AgPdGa (P-6m2)

This crystal was derived from MgPdGa (P-6m2) by replacing Mg by Ag.

PBEsol: plane-wave DFT (our DFT code), gave the structure
HSE06: hybrid DFT (our DFT code), relaxed for itself

Computing times, on virtual CPUs of a shared AMD EPYC server
Method | k-points | One run
PBEsol (our DFT code) | 11×11×14 | 27 s on 1 CPU
r2SCAN (our DFT code) | 11×11×14 | 53 s on 1 CPU
HSE06 (our DFT code) | 9×9×11 | 47 s on 4 CPUs
One run is the wall time to compute the 3-atom cell from scratch, at fixed geometry with those k-points, plus any analysis of its bands, orbitals and charges, which differs between methods.

The plasma energy is the unscreened one, from the bands' slopes on the Fermi surface, which was sampled on a fine grid of its own, and not on the k-mesh. It is not the plasmon's energy, which is shifted by transitions between bands. Among metals that have been measured, Drude fits to optical data mostly come within 10% of such values for simple and noble metals. They are up to about 40% lower for transition metals and their compounds, and lower still for strongly correlated ones. The mean over directions is a root mean square. The product ρλ of resistivity and mean free path follows from the Fermi surface alone, which was sampled on a fine grid of its own, and not on the k-mesh. It assumes one mean free path λ for all electrons, and gives neither ρ nor λ by itself. The smaller it is, the less resistivity a thin film's or wire's surfaces add. As a guide to real films it is rough: among metals that have been measured, fits to resistivity against thickness match it for some, and are larger for most, at times tenfold. The mean over directions is a harmonic one. HSE06 tends to make a metal's bands too wide and its moments too large, so a GGA is often nearer to measurement.

The crystal is hexagonal (P-6m2). Its primitive cell in POSCAR format:
AgPdGa
1.0
4.3001 0 0
-2.1501 3.724 0
0 0 2.8956
Ag Ga Pd
1 1 1
Direct
0 0 0
0.6667 0.3333 0.5
0.3333 0.6667 0.5

Method | Formation energy (eV/atom) | Volume per atom (Å³) | Drude plasma energy (mean over directions), in eV | Resistivity times mean free path, ρλ (mean over directions), in 10⁻¹⁶ Ω m²
PBEsol | −0.338 | 15.46 | 7.42 | 9.4
HSE06 | −0.421 | 16.04 | n/a | n/a

It has no band gap in PBEsol, and the states at the Fermi level are mainly Ga p and Pd d. It has none in HSE06 either. Local-orbital optB88-vdW in the program CP2K has no result, as it failed a test of convergence.

At 0 K, PBEsol finds it unstable, with imaginary vibration at the zone centre (down to 27i cm⁻¹).